Relaxed structures: Pd5AuAl6

Films of Pd5AuAl6 with (001) faces were cut to different thicknesses. Each has the bulk's composition, and bare surfaces. Indices refer to the conventional cell of the ordered crystal (P2/m). On the cubic axes of the simpler crystal in which Pd and Au aren't told apart, (001) is of the type {110}. The in-plane lattice was held at the bulk's, and all atoms relaxed.

The (001) surface of Pd5AuAl6 (P2/m), 6.5 Å film, relaxed in r2SCAN:
12
Lattice="4.3606 0 0 0 6.0865 0 0 0 17.421" pbc="T T F"
Al 2.146 1.491 6.468
Al 2.146 4.596 6.468
Pd 4.326 0 6.656
Pd 4.326 3.043 6.652
Pd 2.146 0 8.711
Al 4.326 1.483 8.711
Au 2.146 3.043 8.711
Al 4.326 4.604 8.711
Pd 4.326 0 10.765
Pd 4.326 3.043 10.77
Al 2.146 1.491 10.953
Al 2.146 4.596 10.953

The (001) surface of Pd5AuAl6 (P2/m), 6.5 Å film, relaxed in PBEsol:
12
Lattice="4.3449 0 0 0 6.0788 0 0 0 17.421" pbc="T T F"
Al 2.138 1.489 6.464
Al 2.138 4.59 6.464
Pd 4.311 0 6.663
Pd 4.311 3.039 6.664
Pd 2.138 0 8.711
Al 4.311 1.48 8.711
Au 2.138 3.039 8.711
Al 4.311 4.599 8.711
Pd 4.311 0 10.758
Pd 4.311 3.039 10.757
Al 2.138 1.489 10.957
Al 2.138 4.59 10.957

The (001) surface of Pd5AuAl6 (P2/m), 13.0 Å film, relaxed in r2SCAN:
24
Lattice="4.3606 0 0 0 6.0865 0 0 0 23.9338" pbc="T T F"
Al 2.13 1.507 6.429
Al 2.13 4.579 6.429
Pd 4.311 0 6.591
Pd 4.311 3.043 6.571
Al 4.31 1.491 8.616
Al 4.31 4.595 8.616
Pd 2.13 0 8.768
Au 2.13 3.043 8.773
Pd 4.31 0 10.813
Al 2.129 1.489 10.934
Pd 4.31 3.043 10.906
Al 2.129 4.598 10.934
Al 4.309 1.489 13
Pd 2.129 3.043 13.028
Al 4.309 4.598 13
Pd 2.128 0 13.121
Pd 4.308 0 15.166
Au 4.308 3.043 15.161
Al 2.128 1.491 15.317
Al 2.128 4.595 15.317
Pd 2.128 0 17.343
Pd 2.128 3.043 17.363
Al 4.308 1.507 17.505
Al 4.308 4.579 17.505

The (001) surface of Pd5AuAl6 (P2/m), 13.0 Å film, relaxed in PBEsol:
24
Lattice="4.3449 0 0 0 6.0788 0 0 0 23.9338" pbc="T T F"
Al 2.125 1.504 6.437
Al 2.125 4.575 6.437
Pd 4.297 0 6.618
Pd 4.297 3.039 6.602
Al 4.297 1.489 8.641
Al 4.297 4.59 8.641
Pd 2.124 0 8.777
Au 2.124 3.039 8.773
Pd 4.295 0 10.821
Al 2.122 1.49 10.935
Pd 4.295 3.039 10.907
Al 2.122 4.589 10.935
Al 4.293 1.49 12.999
Pd 2.12 3.039 13.027
Al 4.293 4.589 12.999
Pd 2.12 0 13.112
Pd 4.291 0 15.157
Au 4.291 3.039 15.161
Al 2.119 1.489 15.293
Al 2.119 4.59 15.293
Pd 2.118 0 17.315
Pd 2.118 3.039 17.332
Al 4.29 1.504 17.496
Al 4.29 4.575 17.496

The (001) surface of Pd5AuAl6 (P2/m), 19.5 Å film, relaxed in r2SCAN:
36
Lattice="4.3606 0 0 0 6.0865 0 0 0 30.4467" pbc="T T F"
Al 2.122 1.507 6.427
Al 2.122 4.579 6.427
Pd 4.303 0 6.575
Pd 4.303 3.043 6.56
Al 4.302 1.487 8.609
Al 4.302 4.6 8.609
Pd 2.122 0 8.755
Au 2.122 3.043 8.756
Pd 4.3 0 10.803
Al 2.119 1.488 10.91
Pd 4.299 3.043 10.885
Al 2.119 4.599 10.91
Al 4.296 1.494 12.997
Pd 2.117 3.043 13
Al 4.296 4.592 12.997
Pd 2.115 0 13.084
Pd 4.292 0 15.223
Al 2.112 1.499 15.223
Au 4.292 3.043 15.223
Al 2.112 4.588 15.223
Pd 2.109 0 17.362
Al 4.288 1.494 17.45
Pd 2.107 3.043 17.447
Al 4.288 4.592 17.45
Al 2.104 1.488 19.536
Al 2.104 4.599 19.536
Pd 4.284 0 19.644
Pd 4.285 3.043 19.562
Pd 2.102 0 21.692
Au 2.102 3.043 21.691
Al 4.282 1.487 21.838
Al 4.282 4.6 21.838
Pd 4.282 0 23.872
Pd 4.281 3.043 23.887
Al 2.101 1.507 24.02
Al 2.101 4.579 24.02

The (001) surface of Pd5AuAl6 (P2/m), 19.5 Å film, relaxed in PBEsol:
36
Lattice="4.3449 0 0 0 6.0788 0 0 0 30.4467" pbc="T T F"
Al 2.118 1.502 6.446
Al 2.118 4.577 6.446
Pd 4.29 0 6.615
Pd 4.291 3.039 6.605
Al 4.29 1.484 8.646
Al 4.29 4.595 8.646
Pd 2.117 0 8.779
Au 2.117 3.039 8.771
Pd 4.287 0 10.825
Al 2.114 1.488 10.926
Pd 4.286 3.039 10.9
Al 2.114 4.591 10.926
Al 4.282 1.493 13.007
Pd 2.11 3.039 13.013
Al 4.282 4.586 13.007
Pd 2.108 0 13.092
Pd 4.277 0 15.223
Al 2.104 1.496 15.223
Au 4.277 3.039 15.223
Al 2.104 4.583 15.223
Pd 2.1 0 17.355
Al 4.271 1.493 17.44
Pd 2.098 3.039 17.434
Al 4.271 4.586 17.44
Al 2.095 1.488 19.521
Pd 4.268 3.039 19.547
Al 2.095 4.591 19.521
Pd 4.266 0 19.621
Pd 2.091 0 21.668
Au 2.091 3.039 21.676
Al 4.264 1.484 21.801
Al 4.264 4.595 21.801
Pd 4.263 0 23.831
Pd 4.263 3.039 23.841
Al 2.09 1.502 24
Al 2.09 4.577 24
